Relaxed structures: CaAlF5

In CaAlF5, one Al atom in 4 was replaced by Ge, In or Pb. All runs used one cell of 28 atoms, in which the atoms and the lattice relaxed.

CaAlF5 (C2/c), relaxed in PBE (Quantum ESPRESSO):
{"group": "C2/c", "cell": {"a": 8.819, "b": 6.413, "c": 7.448, "beta": 115.02}, "sites": [["Al", "4a", 0, 0, 0], ["Ca", "4e", 0, 0.4592, 0.25], ["F", "4e", 0, 0.0579, 0.25], ["F", "8f", 0.0101, 0.2841, 0.9738], ["F", "8f", 0.2227, 0.0159, 0.6134]]}

Ge substituting for Al in CaAlF5 (C2/c), 1 in 4, spin-polarized, relaxed in PBE (Quantum ESPRESSO):
{"group": "P-1", "cell": {"a": 6.461, "b": 7.674, "c": 8.92, "alpha": 80.54, "beta": 89.56, "gamma": 65.49}, "sites": [["Al", "1f", 0.5, 0, 0.5], ["Al", "2i", 0.2616, 0.4853, 0.2508], ["Ca", "2i", 0.083, 0.747, 0.6133], ["Ca", "2i", 0.4097, 0.2597, 0.8681], ["F", "2i", 0.0259, 0.8827, 0.8205], ["F", "2i", 0.0391, 0.4794, 0.7701], ["F", "2i", 0.1911, 0.5948, 0.4177], ["F", "2i", 0.2131, 0.7286, 0.1339], ["F", "2i", 0.2291, 0.9743, 0.5242], ["F", "2i", 0.2948, 0.0197, 0.97], ["F", "2i", 0.3213, 0.2405, 0.3711], ["F", "2i", 0.325, 0.3794, 0.0833], ["F", "2i", 0.4414, 0.5439, 0.725], ["F", "2i", 0.4525, 0.1235, 0.659], ["Ge", "1a", 0, 0, 0]]}

In substituting for Al in CaAlF5 (C2/c), 1 in 4, relaxed in PBE (Quantum ESPRESSO):
{"group": "P-1", "cell": {"a": 6.512, "b": 7.695, "c": 8.951, "alpha": 80.27, "beta": 89.33, "gamma": 65.46}, "sites": [["Al", "1f", 0.5, 0, 0.5], ["Al", "2i", 0.2657, 0.482, 0.2507], ["Ca", "2i", 0.0835, 0.746, 0.61], ["Ca", "2i", 0.4068, 0.2611, 0.8666], ["F", "2i", 0.0159, 0.8791, 0.8126], ["F", "2i", 0.0355, 0.4783, 0.7693], ["F", "2i", 0.1966, 0.5908, 0.4172], ["F", "2i", 0.2184, 0.7248, 0.1351], ["F", "2i", 0.2299, 0.9754, 0.5255], ["F", "2i", 0.3044, 0.0168, 0.9649], ["F", "2i", 0.3241, 0.2386, 0.3696], ["F", "2i", 0.3251, 0.3799, 0.0821], ["F", "2i", 0.439, 0.5471, 0.726], ["F", "2i", 0.452, 0.1266, 0.6566], ["In", "1a", 0, 0, 0]]}

Pb substituting for Al in CaAlF5 (C2/c), 1 in 4, spin-polarized, relaxed in PBE (Quantum ESPRESSO):
{"group": "P-1", "cell": {"a": 6.536, "b": 7.751, "c": 9.014, "alpha": 80.28, "beta": 88.31, "gamma": 65.68}, "sites": [["Al", "1f", 0.5, 0, 0.5], ["Al", "2i", 0.2754, 0.4721, 0.2519], ["Ca", "2i", 0.0831, 0.7454, 0.6029], ["Ca", "2i", 0.3991, 0.2692, 0.8608], ["F", "2i", 0.0262, 0.1227, 0.1964], ["F", "2i", 0.0292, 0.4793, 0.7633], ["F", "2i", 0.2119, 0.5754, 0.421], ["F", "2i", 0.227, 0.9801, 0.5319], ["F", "2i", 0.241, 0.7121, 0.1447], ["F", "2i", 0.3216, 0.3812, 0.079], ["F", "2i", 0.3276, 0.0044, 0.943], ["F", "2i", 0.3302, 0.2309, 0.3655], ["F", "2i", 0.4269, 0.5636, 0.7285], ["F", "2i", 0.4522, 0.1377, 0.6484], ["Pb", "1a", 0, 0, 0]]}
